Relaxed structures: In3GaP4

Films of In3GaP4 with (010) faces were cut to different thicknesses. Each has the bulk's composition, and bare surfaces. Indices refer to the conventional cell of the ordered crystal (Cm). On the hexagonal axes of the simpler crystal in which Ga and In aren't told apart, (010) is of the type {11-20}. The in-plane lattice was held at the bulk's, and all atoms relaxed.

The (010) surface of In3GaP4 (Cm), 4.1 Å film, relaxed in r2SCAN (VASP):
16
Lattice="13.4484 -0.001 0 -0.0185 7.0806 0 0 0 15.0342" pbc="T T F"
P 5.757 1.132 5.992
P 2.361 5.861 6.392
P 9.236 6.052 6.369
P 12.376 1.107 6.503
In 6.824 6.211 7.008
In 3.512 0.905 7.054
Ga 10.203 0.878 7.253
In 0.089 6.171 7.379
In 6.823 2.631 7.655
Ga 3.47 4.419 7.781
In 0.109 2.671 8.026
In 10.227 4.445 7.98
P 5.643 4.648 8.531
P 9.094 2.32 8.642
P 2.521 2.512 8.665
P 12.472 4.671 9.042

The (010) surface of In3GaP4 (Cm), 4.1 Å film, relaxed in PBEsol (VASP):
16
Lattice="13.3887 -0.0001 0 -0.018 7.0496 0 0 0 15.0342" pbc="T T F"
P 5.729 1.117 5.988
P 9.19 6.034 6.348
P 2.352 5.846 6.373
P 12.322 1.093 6.476
In 6.792 6.179 7.033
In 3.498 0.909 7.075
Ga 10.159 0.881 7.261
In 0.093 6.141 7.388
In 6.797 2.616 7.646
Ga 3.455 4.406 7.773
In 0.107 2.654 8.001
In 10.184 4.433 7.959
P 5.619 4.617 8.559
P 9.055 2.321 8.661
P 2.505 2.509 8.686
P 12.415 4.642 9.046

The (010) surface of In3GaP4 (Cm), 6.1 Å film, relaxed in r2SCAN (VASP):
24
Lattice="13.4484 -0.001 0 -0.0185 7.0806 0 0 0 17.0684" pbc="T T F"
P 5.879 1.422 6.215
P 12.413 1.255 6.303
P 9.257 5.843 6.3
P 2.545 5.693 6.4
In 3.529 0.89 6.819
In 0.13 6.193 6.793
In 6.849 6.285 6.795
Ga 10.247 0.762 6.93
P 9.22 2.216 8.534
In 6.581 2.339 8.534
In 13.277 2.258 8.534
P 2.435 2.47 8.534
In 9.941 4.73 8.534
P 12.501 4.682 8.534
Ga 3.197 4.796 8.534
P 5.671 4.778 8.534
Ga 10.247 0.762 10.138
In 3.529 0.89 10.249
In 0.13 6.193 10.276
In 6.849 6.285 10.274
P 2.545 5.693 10.669
P 12.413 1.255 10.765
P 9.257 5.843 10.768
P 5.879 1.422 10.854

The (010) surface of In3GaP4 (Cm), 6.1 Å film, relaxed in PBEsol (VASP):
24
Lattice="13.3887 -0.0001 0 -0.018 7.0496 0 0 0 17.0684" pbc="T T F"
P 5.86 1.426 6.211
P 12.359 1.258 6.297
P 9.214 5.805 6.295
P 2.544 5.664 6.392
In 3.52 0.884 6.84
In 0.139 6.177 6.814
In 6.816 6.262 6.818
Ga 10.2 0.749 6.947
P 9.172 2.214 8.534
In 13.212 2.23 8.534
In 6.547 2.315 8.534
P 2.418 2.466 8.534
P 5.636 4.748 8.534
In 9.889 4.722 8.534
P 12.443 4.656 8.534
Ga 3.173 4.791 8.534
Ga 10.2 0.749 10.121
In 3.52 0.884 10.228
In 0.139 6.177 10.254
In 6.816 6.262 10.25
P 2.544 5.664 10.676
P 12.359 1.258 10.771
P 9.214 5.805 10.774
P 5.86 1.426 10.858

The (010) surface of In3GaP4 (Cm), 8.1 Å film, relaxed in r2SCAN (VASP):
32
Lattice="13.4484 -0.001 0 -0.0185 7.0806 0 0 0 19.1026" pbc="T T F"
P 5.887 1.342 6.105
P 12.419 1.235 6.333
P 9.278 5.906 6.312
P 2.54 5.72 6.439
In 3.584 0.872 6.914
In 6.868 6.27 6.862
Ga 10.276 0.781 7.05
In 0.163 6.231 6.97
In 6.663 2.346 8.315
In 13.324 2.325 8.449
P 2.456 2.458 8.525
Ga 3.257 4.73 8.462
P 5.694 4.721 8.489
In 9.984 4.73 8.452
P 9.248 2.251 8.577
P 12.522 4.718 8.647
P 5.807 1.179 10.455
P 2.515 5.792 10.525
Ga 9.991 1.189 10.64
P 12.428 1.18 10.614
P 9.171 5.997 10.577
In 3.269 1.19 10.651
In 6.59 5.866 10.654
In 13.378 5.886 10.787
In 6.896 2.69 12.133
Ga 3.543 4.322 12.053
In 0.153 2.731 12.24
In 10.299 4.412 12.189
P 9.274 2.179 12.664
P 2.563 2.366 12.791
P 5.686 4.776 12.77
P 12.602 4.881 12.997

The (010) surface of In3GaP4 (Cm), 8.1 Å film, relaxed in PBEsol (VASP):
32
Lattice="13.3887 -0.0001 0 -0.018 7.0496 0 0 0 19.1026" pbc="T T F"
P 5.863 1.341 6.108
P 12.371 1.236 6.325
P 9.236 5.873 6.309
P 2.538 5.689 6.441
In 6.841 6.253 6.898
In 3.577 0.862 6.951
In 0.173 6.215 7.001
Ga 10.237 0.77 7.067
In 6.63 2.33 8.321
In 13.26 2.304 8.452
P 2.438 2.451 8.536
Ga 3.234 4.717 8.475
P 5.663 4.695 8.5
In 9.933 4.717 8.456
P 9.204 2.248 8.578
P 12.464 4.693 8.654
P 5.778 1.168 10.449
P 2.5 5.773 10.525
In 3.248 1.192 10.647
Ga 9.937 1.192 10.627
P 12.366 1.17 10.602
P 9.124 5.976 10.566
In 6.557 5.829 10.651
In 13.315 5.855 10.782
Ga 3.533 4.295 12.036
In 6.876 2.691 12.102
In 0.155 2.728 12.204
In 10.263 4.387 12.151
P 9.241 2.165 12.662
P 2.55 2.348 12.794
P 5.668 4.761 12.777
P 12.548 4.866 12.995

The (010) surface of In3GaP4 (Cm), 10.2 Å film, relaxed in r2SCAN (VASP):
40
Lattice="13.4484 -0.001 0 -0.0185 7.0806 0 0 0 21.1368" pbc="T T F"
P 5.931 1.381 6.172
P 12.419 1.247 6.294
P 9.287 5.88 6.307
P 2.584 5.736 6.465
In 3.618 0.891 6.914
In 0.183 6.245 6.869
In 6.891 6.282 6.859
Ga 10.287 0.759 7.028
In 6.676 2.346 8.42
In 13.329 2.3 8.438
P 2.458 2.489 8.497
P 5.697 4.723 8.475
In 9.992 4.714 8.466
P 12.53 4.69 8.496
Ga 3.267 4.757 8.518
P 9.264 2.236 8.576
Ga 10.031 1.126 10.568
In 3.274 1.213 10.568
P 5.824 1.233 10.568
P 12.449 1.15 10.568
P 2.541 5.805 10.568
In 6.601 5.898 10.568
In 13.408 5.856 10.568
P 9.177 5.952 10.568
P 9.264 2.236 12.561
P 2.458 2.489 12.64
P 12.53 4.69 12.641
Ga 3.267 4.757 12.619
In 6.676 2.346 12.717
In 13.329 2.3 12.698
P 5.697 4.723 12.662
In 9.992 4.714 12.671
Ga 10.287 0.759 14.108
In 3.618 0.891 14.222
In 0.183 6.245 14.268
In 6.891 6.282 14.278
P 2.584 5.736 14.671
P 12.419 1.247 14.843
P 9.287 5.88 14.829
P 5.931 1.381 14.965

The (010) surface of In3GaP4 (Cm), 10.2 Å film, relaxed in PBEsol (VASP):
40
Lattice="13.3887 -0.0001 0 -0.018 7.0496 0 0 0 21.1368" pbc="T T F"
P 5.909 1.385 6.18
P 12.37 1.253 6.296
P 9.247 5.843 6.312
P 2.581 5.705 6.47
In 0.193 6.233 6.906
In 6.866 6.266 6.896
In 3.614 0.879 6.954
Ga 10.25 0.744 7.054
In 6.646 2.33 8.431
In 13.266 2.283 8.448
P 2.441 2.483 8.505
Ga 3.248 4.744 8.529
P 5.668 4.697 8.484
In 9.939 4.699 8.477
P 12.47 4.667 8.503
P 9.222 2.228 8.584
Ga 9.985 1.123 10.568
P 12.393 1.142 10.568
In 3.249 1.211 10.568
P 5.792 1.228 10.568
P 2.527 5.784 10.568
In 13.346 5.826 10.568
In 6.565 5.871 10.568
P 9.129 5.928 10.568
P 9.222 2.228 12.553
P 2.441 2.483 12.631
Ga 3.248 4.744 12.608
P 12.47 4.667 12.634
In 6.646 2.33 12.706
In 13.266 2.283 12.689
P 5.668 4.697 12.653
In 9.939 4.699 12.66
Ga 10.25 0.744 14.083
In 3.614 0.879 14.183
In 0.193 6.233 14.231
In 6.866 6.266 14.24
P 2.581 5.705 14.667
P 12.37 1.253 14.841
P 9.247 5.843 14.825
P 5.909 1.385 14.957
